Computed properties of Cs2Ge2Br3I3 (Pmmm)

Cs2Ge2Br3I3 was derived from Cs2Pb2Br3I3 (Pmmm; itself made from CsPbI3 by substitution) by replacing Pb by Ge.

Method
We optimised the atoms and lattice with plane-wave PBEsol, keeping the symmetry. For comparison we relaxed it with the machine-learned potential MACE-MPA-0 and r2SCAN.

Computing times, on virtual CPUs of a shared Intel Xeon (Granite Rapids) server
Method | k-points | One run
PBEsol | 5×5×2 | 36 s on 1 CPU
r2SCAN | 5×5×2 | 1.9 min on 1 CPU
MACE-MPA-0 | n/a | under 1 s on 1 CPU
One run is the wall time to compute the 10-atom cell from scratch, at fixed geometry with those k-points, plus any analysis of its bands, orbitals and charges, which differs between methods.

A machine-learned potential finds that this structure, once disturbed, distorts and gains at least 31 meV per atom. Spin-orbit coupling is left out of the properties listed below, though the crystal holds I. The formation energy's elemental references include the Br2 molecule and the I2 molecule.

Structure
data_Cs2Ge2Br3I3
_symmetry_space_group_name_H-M 'Pmmm'
_symmetry_Int_Tables_number 47
_cell_length_a 5.455
_cell_length_b 5.681
_cell_length_c 11.758
_cell_angle_alpha 90
_cell_angle_beta 90
_cell_angle_gamma 90
loop_
_atom_site_label
_atom_site_fract_x
_atom_site_fract_y
_atom_site_fract_z
Br1 0.5 0 0
Br2 0.5 0 0.5
Br3 0 0.5 0.5
I1 0 0 0.2513
I2 0 0.5 0
Cs1 0.5 0.5 0.2607
Ge1 0 0 0
Ge2 0 0 0.5

Properties
Property | PBEsol | MACE-MPA-0 | r2SCAN
Band gap (eV) | 0.13 | n/a | 0.44
Formation energy (eV/atom) | −1.132 | −1.117 | −1.182
Volume per atom (Å³) | 36.44 | 39.92 | 38.09
Bulk modulus (GPa) | 24 | 21 | n/a
Shear modulus (GPa) | 14 | 12 | n/a

The PBEsol gap is so narrow that the bands may be crossed or inverted.

Stability
At 0 K, PBEsol finds it unstable, with imaginary vibration at the zone centre (down to 99i cm⁻¹).